Relaxed structures: TiNb3CN3

Biaxial strain was applied to TiNb3CN3 in the (001) plane. Positive strain is tensile. The atoms and the rest of the lattice relaxed, so that the only stress is the imposed one.

TiNb3CN3 (P4/mmm), unstable to distortion according to a learned potential, relaxed in PBEsol (VASP):
{"group": "P4/mmm", "cell": {"a": 4.36, "c": 4.358}, "sites": [["C", "1a", 0, 0, 0], ["N", "1c", 0.5, 0.5, 0], ["N", "2e", 0, 0.5, 0.5], ["Nb", "1d", 0.5, 0.5, 0.5], ["Nb", "2f", 0, 0.5, 0], ["Ti", "1b", 0, 0, 0.5]]}

TiNb3CN3 (P4/mmm), -2% biaxial strain in the (001) plane, relaxed in r2SCAN (VASP):
{"group": "P4/mmm", "cell": {"a": 4.304, "c": 4.44}, "sites": [["C", "1a", 0, 0, 0], ["N", "1c", 0.5, 0.5, 0], ["N", "2e", 0, 0.5, 0.5], ["Nb", "1d", 0.5, 0.5, 0.5], ["Nb", "2f", 0, 0.5, 0], ["Ti", "1b", 0, 0, 0.5]]}

TiNb3CN3 (P4/mmm), -2% biaxial strain in the (001) plane, relaxed in PBEsol (VASP):
{"group": "P4/mmm", "cell": {"a": 4.273, "c": 4.401}, "sites": [["C", "1a", 0, 0, 0], ["N", "1c", 0.5, 0.5, 0], ["N", "2e", 0, 0.5, 0.5], ["Nb", "1d", 0.5, 0.5, 0.5], ["Nb", "2f", 0, 0.5, 0], ["Ti", "1b", 0, 0, 0.5]]}

TiNb3CN3 (P4/mmm), -1% biaxial strain in the (001) plane, relaxed in r2SCAN (VASP):
{"group": "P4/mmm", "cell": {"a": 4.348, "c": 4.419}, "sites": [["C", "1a", 0, 0, 0], ["N", "1c", 0.5, 0.5, 0], ["N", "2e", 0, 0.5, 0.5], ["Nb", "1d", 0.5, 0.5, 0.5], ["Nb", "2f", 0, 0.5, 0], ["Ti", "1b", 0, 0, 0.5]]}

TiNb3CN3 (P4/mmm), -1% biaxial strain in the (001) plane, relaxed in PBEsol (VASP):
{"group": "P4/mmm", "cell": {"a": 4.317, "c": 4.382}, "sites": [["C", "1a", 0, 0, 0], ["N", "1c", 0.5, 0.5, 0], ["N", "2e", 0, 0.5, 0.5], ["Nb", "1d", 0.5, 0.5, 0.5], ["Nb", "2f", 0, 0.5, 0], ["Ti", "1b", 0, 0, 0.5]]}

TiNb3CN3 (P4/mmm), +1% biaxial strain in the (001) plane, relaxed in r2SCAN (VASP):
{"group": "P4/mmm", "cell": {"a": 4.436, "c": 4.363}, "sites": [["C", "1a", 0, 0, 0], ["N", "1c", 0.5, 0.5, 0], ["N", "2e", 0, 0.5, 0.5], ["Nb", "1d", 0.5, 0.5, 0.5], ["Nb", "2f", 0, 0.5, 0], ["Ti", "1b", 0, 0, 0.5]]}

TiNb3CN3 (P4/mmm), +1% biaxial strain in the (001) plane, relaxed in PBEsol (VASP):
{"group": "P4/mmm", "cell": {"a": 4.404, "c": 4.33}, "sites": [["C", "1a", 0, 0, 0], ["N", "1c", 0.5, 0.5, 0], ["N", "2e", 0, 0.5, 0.5], ["Nb", "1d", 0.5, 0.5, 0.5], ["Nb", "2f", 0, 0.5, 0], ["Ti", "1b", 0, 0, 0.5]]}

TiNb3CN3 (P4/mmm), +2% biaxial strain in the (001) plane, relaxed in r2SCAN (VASP):
{"group": "P4/mmm", "cell": {"a": 4.48, "c": 4.342}, "sites": [["C", "1a", 0, 0, 0], ["N", "1c", 0.5, 0.5, 0], ["N", "2e", 0, 0.5, 0.5], ["Nb", "1d", 0.5, 0.5, 0.5], ["Nb", "2f", 0, 0.5, 0], ["Ti", "1b", 0, 0, 0.5]]}

TiNb3CN3 (P4/mmm), +2% biaxial strain in the (001) plane, relaxed in PBEsol (VASP):
{"group": "P4/mmm", "cell": {"a": 4.448, "c": 4.312}, "sites": [["C", "1a", 0, 0, 0], ["N", "1c", 0.5, 0.5, 0], ["N", "2e", 0, 0.5, 0.5], ["Nb", "1d", 0.5, 0.5, 0.5], ["Nb", "2f", 0, 0.5, 0], ["Ti", "1b", 0, 0, 0.5]]}

TiNb3CN3 (P4/mmm), +2% biaxial strain in the (001) plane, other dimensions held, relaxed in r2SCAN (VASP):
{"group": "P4/mmm", "cell": {"a": 4.48, "c": 4.394}, "sites": [["C", "1a", 0, 0, 0], ["N", "1c", 0.5, 0.5, 0], ["N", "2e", 0, 0.5, 0.5], ["Nb", "1d", 0.5, 0.5, 0.5], ["Nb", "2f", 0, 0.5, 0], ["Ti", "1b", 0, 0, 0.5]]}

TiNb3CN3 (P4/mmm), +2% biaxial strain in the (001) plane, other dimensions held, relaxed in PBEsol (VASP):
{"group": "P4/mmm", "cell": {"a": 4.448, "c": 4.358}, "sites": [["C", "1a", 0, 0, 0], ["N", "1c", 0.5, 0.5, 0], ["N", "2e", 0, 0.5, 0.5], ["Nb", "1d", 0.5, 0.5, 0.5], ["Nb", "2f", 0, 0.5, 0], ["Ti", "1b", 0, 0, 0.5]]}
